Crystal record: Mg4CdZnO6 (P-3m1)

The starting structure is that of Mg2ZnO3 (P-3m1), with 1/2 of the Zn replaced by Cd in one ordered arrangement.

How was it computed?
The geometry is from PBEsol (VASP, 520 eV cutoff) under symmetry constraints. Single-point runs followed with the hybrid HSE06@PBE (GPAW). Values from the machine-learned potential SevenNet-0 follow a separate relaxation.

Computing times, on virtual CPUs of a shared server
Method | k-points | One run
PBEsol (VASP) | 10×10×2 | not given
r2SCAN (VASP) | 10×10×2 | not given
HSE06@PBE (GPAW) | 6×6×1 | 3.2 min on 4 CPUs
SevenNet-0 | n/a | under 1 s on 1 CPU
One run is the wall time to compute the 12-atom cell from scratch, at fixed geometry with those k-points, plus any analysis of its bands, orbitals and charges, which differs between methods.

Where are the atoms?
The crystal is trigonal (P-3m1). Its primitive cell in fractional coordinates:
a, b, c = 3.039, 3.039, 15.024 Å; α, β, γ = 90°, 90°, 120°
O 0.3333 0.6667 0.1014
O 0.6667 0.3333 0.4173
O 0 0 0.2586
O 0.3333 0.6667 0.5827
O 0.6667 0.3333 0.8986
O 0 0 0.7414
Mg 0.3333 0.6667 0.339
Mg 0.6667 0.3333 0.1781
Mg 0.3333 0.6667 0.8219
Mg 0.6667 0.3333 0.661
Zn 0 0 0.5
Cd 0 0 0

What does the calculation predict?
Property | Method and value
Band gap (eV) | PBEsol gives 2.19, HSE06@PBE gives 3.94
Formation energy (eV/atom) | PBEsol gives −2.267, SevenNet-0 gives −2.195
Volume per atom (Å³) | PBEsol gives 10.01, SevenNet-0 gives 10.38
Bulk modulus (GPa) | SevenNet-0 gives 151
Harmonic-mean electron mass (m_e) | PBEsol gives 0.360
Harmonic-mean hole mass (m_e) | PBEsol gives 1.23

In PBEsol the gap is direct; the valence edge is mainly O p; the conduction edge is mainly O p, O s and Cd s.

What is known of its stability?
At 0 K, PBEsol finds no imaginary vibration at the zone centre.